Relaxed structures: CrPt4PdP

In CrPt4PdP, every Pd atom was replaced by Co or Ni. Each began in the structure of CrPt4PdP, and the atoms and the lattice relaxed within its symmetry.

CrPt4CoP (P4/mmm), held on the lattice of CrPt4PdP, spin-polarized, relaxed in r2SCAN:
{"group": "P4/mmm", "cell": {"a": 3.908, "c": 6.884}, "sites": [["Co", "1c", 0.5, 0.5, 0], ["Cr", "1a", 0, 0, 0], ["P", "1d", 0.5, 0.5, 0.5], ["Pt", "4i", 0, 0.5, 0.2804]]}

CrPt4CoP (P4/mmm), held on the lattice of CrPt4PdP, spin-polarized, relaxed in PBEsol:
{"group": "P4/mmm", "cell": {"a": 3.892, "c": 6.789}, "sites": [["Co", "1c", 0.5, 0.5, 0], ["Cr", "1a", 0, 0, 0], ["P", "1d", 0.5, 0.5, 0.5], ["Pt", "4i", 0, 0.5, 0.2765]]}
